Relaxed structures: Ba2SrTi3O9

The amount of Cl in Ba2SrTi3O9 was varied, by putting it in place of one O atom (site 6 of 6) in cells of 30 and 15 atoms. In each cell the atoms and the lattice relaxed.

Cl substituting for O (site 6 of 6) in Ba2SrTi3O9 (P4mm), 5.56% Cl, relaxed in PBEsol (VASP):
30
Lattice="-3.9557 0 -3.9557 3.9572 -0.0001 -3.9572 -0.0007 -12.3321 3.9564" pbc="T T T"
O 0.005 -4.421 -5.944
O 0.004 -0.27 -5.928
O 0.033 -10.572 -3.994
Ti 0.021 -8.574 -3.982
Ti 0.004 -4.538 -3.965
O -1.975 -4.394 -3.966
O 1.982 -4.421 -3.966
O 0.021 -2.412 -3.982
Ti 0.01 -0.596 -3.972
O -1.979 -0.352 -3.966
O 1.967 -0.27 -3.965
O -0.013 -6.451 -3.948
Sr -1.957 -10.577 -2.004
O 0.002 -8.546 -1.972
Ba -1.974 -6.428 -1.987
Ba 1.985 -6.428 -1.99
O 0.004 -4.394 -1.986
Ba -1.971 -2.39 -1.99
Ba 1.983 -2.39 -1.988
O 0.005 -0.352 -1.983
Sr 1.902 -10.579 -1.908
O -1.98 -8.465 -0.009
O 1.966 -8.546 -0.008
Ti 0.009 -8.22 -0.014
O 0.019 -6.403 -0.025
Ti 0.003 -4.281 -0.009
O -0.014 -2.36 0.008
Ti 0.021 -0.253 -0.026
Cl -0.097 -10.574 0.091
O 0.004 -8.465 1.974

Cl substituting for O (site 6 of 6) in Ba2SrTi3O9 (P4mm), 11.1% Cl, spin-polarized, relaxed in PBEsol (VASP):
15
Lattice="-0.0005 -0.0102 3.9724 -3.9724 -0.0102 0.0005 -0.0349 -13.3051 0.0349" pbc="T T T"
O -2.058 -8.749 0.042
Ti -0.019 -4.786 0.014
O -2.007 -4.696 0.017
O -0.024 -2.605 0.019
Ti -0.03 -0.798 0.025
O -2.018 -0.493 0.028
Cl -0.076 -11.293 0.072
Ba -1.991 -6.837 1.987
O -0.022 -4.696 2.002
Ba -2.011 -2.82 2.006
O -0.033 -0.493 2.013
Sr -2.059 -12.229 2.054
O -0.047 -8.749 2.053
Ti -3.923 -8.665 3.918
O -0.021 -6.74 3.988
